Crystal record: NbSn4S8Se2 (C2/m)

This crystal was derived from TiSn4S8Se2 (C2/m; itself made from SnS2 by substitution) by replacing Ti by Nb.

Method
VASP relaxed the cell in r2SCAN+D3(BJ), with PBE PAW potentials (S, Se, Nb_sv, Sn_d), a 450 eV cutoff, Gaussian smearing of 0.1 eV. A copy was also relaxed with rev-vdW-DF2 (VASP).

Computing times, on virtual CPUs of a shared Intel Xeon server
Method | k-points | One run
r2SCAN+D3(BJ) (VASP) | 9×4×9 | not given
r2SCAN+D3(BJ) (GPAW) | 9×4×9 | 51 min on 8 CPUs
rev-vdW-DF2 (VASP) | 9×4×9 | not given
One run is the wall time to compute the 15-atom cell from scratch, at fixed geometry with those k-points, plus any analysis of its bands, orbitals and charges, which differs between methods.

The formation energy's elemental references include the S8 molecule. The density of states is a broadened average over interpolated bands, and can be 20% or more from the value at the Fermi level itself.

Structure
Monoclinic, C2/m (No. 12), with a = 22.746 Å, b = 3.620 Å, c = 8.782 Å, β = 106.0°
S 4i (0.4157, 0, 0.423), 4i (0.0146, 0, 0.205), 4i (0.1841, 0, 0.385), 4i (0.7837, 0, 0.190)
Nb 2b (0, 1/2, 0)
Se 4i (0.6160, 0, 0.026)
Sn 4i (0.2994, 0, 0.401), 4i (0.0997, 0, 0.790)

Properties
Property | Method and value
Formation energy (eV/atom) | r2SCAN+D3(BJ) gives −0.636, rev-vdW-DF2 gives −0.565
Volume per atom (Å³) | r2SCAN+D3(BJ) gives 23.17, rev-vdW-DF2 gives 23.15
Density of states within 0.4 eV of E_F (states/eV per atom) | r2SCAN+D3(BJ) gives 0.18, rev-vdW-DF2 gives 0.22

It has no band gap in r2SCAN+D3(BJ), and the states at the Fermi level are mainly Nb d.